Crystal record: SnSi2GeSe8 (C2)

This crystal was built from SnGe3Se8 (C2; itself made from GeSe2 by substitution) by replacing 66.7% of the Ge by Si in an ordered pattern.

Method
HSE06: hybrid DFT, gave the structure
r2SCAN: meta-GGA DFT, relaxed for itself
MACE-MPA-0: machine-learned potential, relaxed for itself

Computing times, on virtual CPUs of a shared AMD EPYC server
Method | k-points | One run
HSE06 | 3×3×2 | 80 s on 2 CPUs
r2SCAN | 4×4×3 | 1.8 min on 1 CPU
MACE-MPA-0 | n/a | under 1 s on 1 CPU
One run is the wall time to compute the 12-atom cell from scratch, at fixed geometry with those k-points, plus any analysis of its bands, orbitals and charges, which differs between methods. Semilocal runs correct the energies, forces and stresses of HSE06 for a coarse k-mesh, and a single run's time leaves them out.

The HSE06 k-mesh is coarse, which can put its gap about 0.05 eV off.

Structure
The crystal is monoclinic (C2). Its primitive cell in POSCAR format:
SnSi2GeSe8
1.0
4.2686 -4.7456 -0.001
4.2686 4.7456 -0.001
-0.0021 0 8.544
Ge Si Se Sn
1 2 8 1
Direct
0.9954 0.0046 0
0.4931 0.9932 0.757
0.0068 0.5069 0.243
0.8443 0.11 0.7615
0.8968 0.6178 0.479
0.8808 0.6383 0.0175
0.3873 0.6426 0.7597
0.3574 0.6127 0.2403
0.3617 0.1192 0.9825
0.3822 0.1032 0.521
0.89 0.1557 0.2385
0.5042 0.4958 0.5

Si has 4 Se at 2.27 to 2.29 Å; Sn has 4 Se at 2.55 Å; Ge has 4 Se at 2.38 Å.

Stability
At 0 K, PBEsol in a DFT program finds no imaginary vibration at the zone centre. Its HSE06 energy of mixing from SnGe3Se8 and SnSi3Se8 in the C2 structure is −5 meV/atom.

Properties
Band gap (eV): HSE06 gives 2.63, r2SCAN gives 1.96
Formation energy (eV/atom): HSE06 gives −0.429, r2SCAN gives −0.436, MACE-MPA-0 gives −0.366
Volume per atom (Å³): HSE06 gives 28.85, r2SCAN gives 28.48, MACE-MPA-0 gives 29.33
Bulk modulus (GPa): HSE06 gives 18, r2SCAN gives 20, MACE-MPA-0 gives 18
Harmonic-mean electron mass (m_e): r2SCAN gives 0.790